Relaxed structures: PbHgSSe

Hydrostatic pressure was applied to PbHgSSe. The atoms and the lattice relaxed at each pressure.

PbHgSSe (R3m), at 1 GPa, relaxed in rev-vdW-DF2 (VASP):
{"group": "R3m", "cell": {"a": 4.227, "c": 24.299}, "sites": [["Hg", "3a", 0, 0, 0.9971], ["Pb", "3a", 0, 0, 0.5065], ["S", "3a", 0, 0, 0.6347], ["Se", "3a", 0, 0, 0.1116]]}

PbHgSSe (R3m), at 2 GPa, relaxed in rev-vdW-DF2 (VASP):
{"group": "R3m", "cell": {"a": 4.19, "c": 24.155}, "sites": [["Hg", "3a", 0, 0, 0.9975], ["Pb", "3a", 0, 0, 0.507], ["S", "3a", 0, 0, 0.6342], ["Se", "3a", 0, 0, 0.1113]]}

PbHgSSe (R3m), at 3 GPa, relaxed in rev-vdW-DF2 (VASP):
{"group": "R3m", "cell": {"a": 4.153, "c": 24.059}, "sites": [["Hg", "3a", 0, 0, 0.0021], ["Pb", "3a", 0, 0, 0.4925], ["S", "3a", 0, 0, 0.3664], ["Se", "3a", 0, 0, 0.8889]]}
